Relaxed structures: TaAlF5

Biaxial strain was applied to TaAlF5 in the (001) plane. Positive strain is tensile. Indices refer to the conventional cell of the ordered crystal (Immm). The atoms and the rest of the lattice relaxed, so that the only stress is the imposed one.

TaAlF5 (Immm), +1.5% biaxial strain in the (001) plane, relaxed in PBE+D3(BJ):
{"group": "Immm", "cell": {"a": 3.441, "b": 7.25, "c": 7.79}, "sites": [["Al", "2c", 0, 0, 0.5], ["F", "2d", 0, 0.5, 0], ["F", "4h", 0, 0.2555, 0.5], ["F", "4i", 0, 0, 0.2631], ["Ta", "2a", 0, 0, 0]]}

TaAlF5 (Immm), +3% biaxial strain in the (001) plane, relaxed in PBE+D3(BJ):
{"group": "Immm", "cell": {"a": 3.492, "b": 7.357, "c": 7.769}, "sites": [["Al", "2c", 0, 0, 0.5], ["F", "2d", 0, 0.5, 0], ["F", "4h", 0, 0.2503, 0.5], ["F", "4i", 0, 0, 0.2607], ["Ta", "2a", 0, 0, 0]]}

TaAlF5 (Immm), +4.5% biaxial strain in the (001) plane, relaxed in PBE+D3(BJ):
{"group": "Immm", "cell": {"a": 3.543, "b": 7.464, "c": 7.755}, "sites": [["Al", "2c", 0, 0, 0.5], ["F", "2d", 0, 0.5, 0], ["F", "4h", 0, 0.2448, 0.5], ["F", "4i", 0, 0, 0.2582], ["Ta", "2a", 0, 0, 0]]}

TaAlF5 (Immm), +4.5% biaxial strain in the (001) plane, other dimensions held, relaxed in PBE+D3(BJ):
{"group": "Immm", "cell": {"a": 3.543, "b": 7.464, "c": 7.819}, "sites": [["Al", "2c", 0, 0, 0.5], ["F", "2d", 0, 0.5, 0], ["F", "4h", 0, 0.2443, 0.5], ["F", "4i", 0, 0, 0.2573], ["Ta", "2a", 0, 0, 0]]}
